CaAuSi (Pmma)

This crystal was modelled from SrAuSi (Pmma) by replacing Sr by Ca.

Method
r2SCAN: meta-GGA DFT (our DFT code), gave the structure
PBEsol: plane-wave DFT (our DFT code), relaxed for itself

Computing times, on virtual CPUs of a shared AMD EPYC server
Method | k-points | One run
r2SCAN (our DFT code) | 10×9×5 | 57 s on 1 CPU
PBEsol (our DFT code) | 10×9×5 | 31 s on 1 CPU
rSCAN (GPAW) | 10×9×5 | not given
HSE06 (our DFT code) | 8×7×4 | 35 s on 4 CPUs
One run is the wall time to compute the 6-atom cell from scratch, at fixed geometry with those k-points, plus any analysis of its bands, orbitals and charges, which differs between methods.

The plasma energy is the unscreened one, from the bands' slopes on the Fermi surface, which was sampled on a fine grid of its own, and not on the k-mesh. It is not the plasmon's energy, which is shifted by transitions between bands. Among metals that have been measured, Drude fits to optical data mostly come within 10% of such values for simple and noble metals. They are up to about 40% lower for transition metals and their compounds, and lower still for strongly correlated ones. The mean over directions is a root mean square. Spin-orbit coupling can matter with Au: in tests on metals with 5d elements, it lowered the plasma energy by 5% typically and 17% at most. The resistivity is only the part that phonons cause in a perfect, ordered crystal, by the Boltzmann equation with harmonic phonons and no thermal expansion. In tests, half of 74 compounds measured 1.1 to 2 times r2SCAN's value, or 1.2 to 2.1 times PBEsol's, in part from their defects. A quarter measured more, carbides often several times as much, and a few about a third less than was computed. Spin-orbit coupling is left out, and can matter with Au: in tests with Ta, W, Re, Ir and Pt, leaving it out put the resistivity 4 to 36% low. The mean over directions is the inverse of the mean conductivity, and is near a polycrystal's value.

Structure
The crystal is orthorhombic (Pmma). Its primitive cell in extended XYZ format, in Å:
6
Lattice="3.919 0 0 0 4.2495 0 0 0 7.9661" pbc="T T T"
Si 0.98 2.125 7.33
Si 2.939 2.125 0.636
Ca 0.98 0 1.951
Ca 2.939 0 6.015
Au 0.98 2.125 4.925
Au 2.939 2.125 3.041

Stability
At 0 K, r2SCAN finds no imaginary vibration in a supercell of 108 atoms.

Properties
Formation energy (eV/atom): r2SCAN gives −0.648, PBEsol gives −0.607
Volume per atom (Å³): r2SCAN gives 22.11, PBEsol gives 21.50
Resistivity from phonons at 300 K (mean over directions), in μΩ cm: r2SCAN gives 17.5, PBEsol gives 18.3
Drude plasma energy (mean over directions), in eV: r2SCAN gives 4.54, PBEsol gives 4.45

It has no band gap in r2SCAN. It has none in HSE06 either.